Relaxed structures: Sn6Ge3Si

One point defect at a time was put into Sn6Ge3Si: Sn vacancy (site 2 of 6); Sn vacancy (site 3 of 6). The perfect cell has 30 atoms. Its lattice was held, and the atoms relaxed.

Sn6Ge3Si (Cm), relaxed in r2SCAN:
{"group": "Cm", "cell": {"a": 7.592, "b": 4.383, "c": 18.161, "beta": 98.01}, "sites": [["Ge", "2a", 0.0027, 0.5, 0.5082], ["Ge", "2a", 0.198, 0.5, 0.0941], ["Ge", "2a", 0.3493, 0.5, 0.5476], ["Si", "2a", 0.3002, 0, 0.9007], ["Sn", "2a", 0.0474, 0, 0.142], ["Sn", "2a", 0.1, 0, 0.2995], ["Sn", "2a", 0.1487, 0.5, 0.9461], ["Sn", "2a", 0.2519, 0, 0.7562], ["Sn", "2a", 0.3982, 0.5, 0.6949], ["Sn", "2a", 0.4537, 0, 0.3607]]}

Sn6Ge3Si (Cm), relaxed in PBEsol:
{"group": "Cm", "cell": {"a": 7.557, "b": 4.363, "c": 18.153, "beta": 97.98}, "sites": [["Ge", "2a", 0.1509, 0, 0.453], ["Ge", "2a", 0.3021, 0, 0.9061], ["Ge", "2a", 0.4972, 0, 0.4912], ["Si", "2a", 0.1998, 0.5, 0.099], ["Sn", "2a", 0.046, 0.5, 0.6386], ["Sn", "2a", 0.1021, 0, 0.3057], ["Sn", "2a", 0.2478, 0.5, 0.2431], ["Sn", "2a", 0.3513, 0, 0.0539], ["Sn", "2a", 0.4002, 0.5, 0.7011], ["Sn", "2a", 0.4527, 0.5, 0.8582]]}

A neutral Sn vacancy (site 2 of 6) in Sn6Ge3Si (Cm), 30-atom cell, relaxed in r2SCAN:
29
Lattice="0 -7.5919 0 -6.5748 -3.7959 0 2.1916 -1.2653 -17.984" pbc="T T T"
Sn -4.379 -10.106 -17.081
Sn -2.204 -6.339 -17.081
Sn -0.017 -2.521 -17.09
Si -4.396 -7.584 -16.215
Si -0.004 -7.586 -16.245
Si -2.199 -3.795 -16.245
Sn -4.385 -7.591 -13.586
Sn 0.005 -7.592 -13.631
Sn -2.189 -3.801 -13.631
Sn -2.173 -8.868 -12.449
Sn -0.015 -5.071 -12.442
Sn -4.382 -5.043 -12.442
Ge -2.178 -8.865 -9.769
Ge -4.372 -5.067 -9.764
Ge 0.011 -5.068 -9.764
Ge -4.371 -10.091 -9.014
Ge -2.212 -6.353 -9.014
Ge 0.048 -2.558 -8.996
Sn -4.357 -9.574 -6.322
Sn -2.653 -6.624 -6.322
Sn 0.486 -2.811 -6.287
Sn 0.017 -7.586 -5.502
Sn -2.188 -3.814 -5.502
Sn -4.409 -7.577 -2.84
Sn -0.013 -7.579 -2.631
Sn -2.209 -3.791 -2.631
Ge -2.238 -8.83 -1.802
Ge -4.401 -5.085 -1.786
Ge 0.012 -5.033 -1.786

A neutral Sn vacancy (site 2 of 6) in Sn6Ge3Si (Cm), 30-atom cell, relaxed in PBEsol:
29
Lattice="0 -7.557 0 -6.5445 -3.7785 0 2.1815 -1.2595 -17.9773" pbc="T T T"
Sn -4.351 -10.058 -17.107
Sn -2.191 -6.317 -17.107
Sn -0.016 -2.51 -17.113
Si 0.004 -7.55 -16.258
Si -2.185 -3.785 -16.258
Si -4.377 -7.549 -16.223
Sn -4.367 -7.555 -13.593
Sn 0.006 -7.555 -13.644
Sn -2.18 -3.785 -13.644
Sn -2.161 -8.828 -12.417
Sn -4.363 -5.017 -12.406
Sn -0.018 -5.049 -12.406
Ge -2.172 -8.822 -9.729
Ge -4.357 -5.041 -9.72
Ge 0.006 -5.042 -9.72
Ge -4.354 -10.046 -8.968
Ge -2.204 -6.32 -8.968
Ge 0.038 -2.541 -8.954
Sn -4.344 -9.486 -6.27
Sn -2.683 -6.609 -6.27
Sn 0.515 -2.816 -6.244
Sn 0.012 -7.551 -5.504
Sn -2.181 -3.792 -5.504
Sn -4.38 -7.547 -2.998
Sn -0.008 -7.548 -2.637
Sn -2.194 -3.776 -2.637
Ge -2.249 -8.778 -1.832
Ge -4.376 -5.098 -1.82
Ge 0.046 -4.997 -1.82

A neutral Sn vacancy (site 3 of 6) in Sn6Ge3Si (Cm), 30-atom cell, relaxed in r2SCAN:
29
Lattice="0 -7.5919 0 -6.5748 -3.7959 0 2.1916 -1.2653 -17.984" pbc="T T T"
Sn -4.374 -10.116 -17.067
Sn -2.21 -6.316 -17.066
Sn -0.001 -2.542 -17.067
Si -4.387 -7.592 -16.202
Si -0.002 -7.591 -16.238
Si -2.193 -3.793 -16.202
Sn -4.373 -7.596 -13.586
Sn 0.016 -7.601 -13.611
Sn -2.183 -3.803 -13.586
Sn -2.175 -8.852 -12.417
Sn -4.369 -5.069 -12.401
Sn 0.004 -5.078 -12.417
Ge -2.159 -8.858 -9.737
Ge -4.336 -5.088 -9.711
Ge 0.017 -5.089 -9.737
Ge -4.352 -10.132 -9.056
Ge 0.023 -2.553 -9.056
Ge -2.137 -6.358 -8.796
Sn -4.393 -10.097 -6.367
Sn -0.027 -2.535 -6.367
Sn -0.523 -7.29 -5.616
Sn -3.923 -7.282 -5.544
Sn -2.23 -4.35 -5.544
Sn -4.382 -7.57 -2.671
Sn -0.044 -7.566 -2.708
Sn -2.21 -3.808 -2.671
Ge -2.206 -8.85 -1.769
Ge -0.013 -5.052 -1.769
Ge -4.413 -5.044 -1.77

A neutral Sn vacancy (site 3 of 6) in Sn6Ge3Si (Cm), 30-atom cell, relaxed in PBEsol:
29
Lattice="0 -7.557 0 -6.5445 -3.7785 0 2.1815 -1.2595 -17.9773" pbc="T T T"
Sn -4.35 -10.069 -17.083
Sn -2.197 -6.289 -17.078
Sn 0 -2.534 -17.083
Si -4.366 -7.558 -16.205
Si 0.001 -7.558 -16.246
Si -2.182 -3.776 -16.205
Sn -4.366 -7.561 -13.587
Sn 0.01 -7.563 -13.619
Sn -2.18 -3.774 -13.587
Sn -2.172 -8.801 -12.37
Sn -0.009 -5.054 -12.37
Sn -4.356 -5.042 -12.365
Ge -2.171 -8.787 -9.681
Ge -4.326 -5.059 -9.672
Ge -0.02 -5.062 -9.681
Ge -4.353 -10.078 -9.036
Ge 0.007 -2.527 -9.036
Ge -2.165 -6.307 -8.667
Sn -4.365 -10.066 -6.345
Sn -0.009 -2.522 -6.345
Sn -3.845 -7.241 -5.599
Sn -0.534 -7.249 -5.623
Sn -2.196 -4.385 -5.599
Sn -4.347 -7.542 -2.72
Sn -0.025 -7.542 -2.733
Sn -2.187 -3.8 -2.72
Ge -2.185 -8.819 -1.797
Ge -4.376 -5.031 -1.792
Ge 0.001 -5.034 -1.797
